Crystal record: Cd3Zn2Se2Te3 (Imm2)

The starting structure is that of CdTe (F-43m), with 2/5 of the Cd replaced by Zn and 2/5 of the Te replaced by Se in one ordered arrangement.

Structure relaxed by r2SCAN in the program VASP. Also run on that structure: the hybrid HSE06 (VASP). Relaxed separately: PBEsol (VASP).

Computing times, on virtual CPUs of a shared AMD EPYC server
Method | k-points | One run
r2SCAN (VASP) | 6×6×6 | 3.4 min on 12 CPUs
PBEsol (VASP) | 6×6×6 | 3.7 min on 2 CPUs
MS1 (VASP) | 6×6×6 | 4 min on 8 CPUs
r2SCANh (VASP) | 3×3×3 | 3.3 min on 16 CPUs
HSE06 (VASP) | 3×3×3 | 3.1 min on 16 CPUs
One run is the wall time to compute the 10-atom cell from scratch, at fixed geometry with those k-points, plus any analysis of its bands, orbitals and charges, which differs between methods.

Spin-orbit coupling is left out of the properties listed below, though the crystal holds Te.

The crystal is orthorhombic (Imm2). Its primitive cell in JSON:
{"lattice_angstrom": [[0.0, -4.391, 0.0], [-4.3707, 0.0, 0.0], [2.1854, -2.1955, -15.5435]], "species": ["Zn", "Zn", "Se", "Se", "Cd", "Cd", "Cd", "Te", "Te", "Te"], "fractional": [[0.0139, 0.9861, 0.9722], [0.5951, 0.4049, 0.8099], [0.6351, 0.8649, 0.7299], [0.0551, 0.4449, 0.8899], [0.184, 0.816, 0.632], [0.7968, 0.2032, 0.4065], [0.4097, 0.5903, 0.1806], [0.2406, 0.2594, 0.5188], [0.8535, 0.6465, 0.2931], [0.4664, 0.0336, 0.0671]]}

Property | r2SCAN | HSE06 | PBEsol
Band gap (eV) | 1.07 | 1.49 | 0.55
Formation energy (eV/atom) | −0.625 | n/a | −0.446
Volume per atom (Å³) | 29.83 | n/a | 29.11
Harmonic-mean electron mass (m_e) | 0.096 | n/a | 0.058

In r2SCAN the gap is direct; the valence edge is mainly Te p; the conduction edge is mainly Cd s, Te s and Zn s.

At 0 K, the machine-learned potential PET-OMat-S finds no imaginary vibration in a supercell of 40 atoms.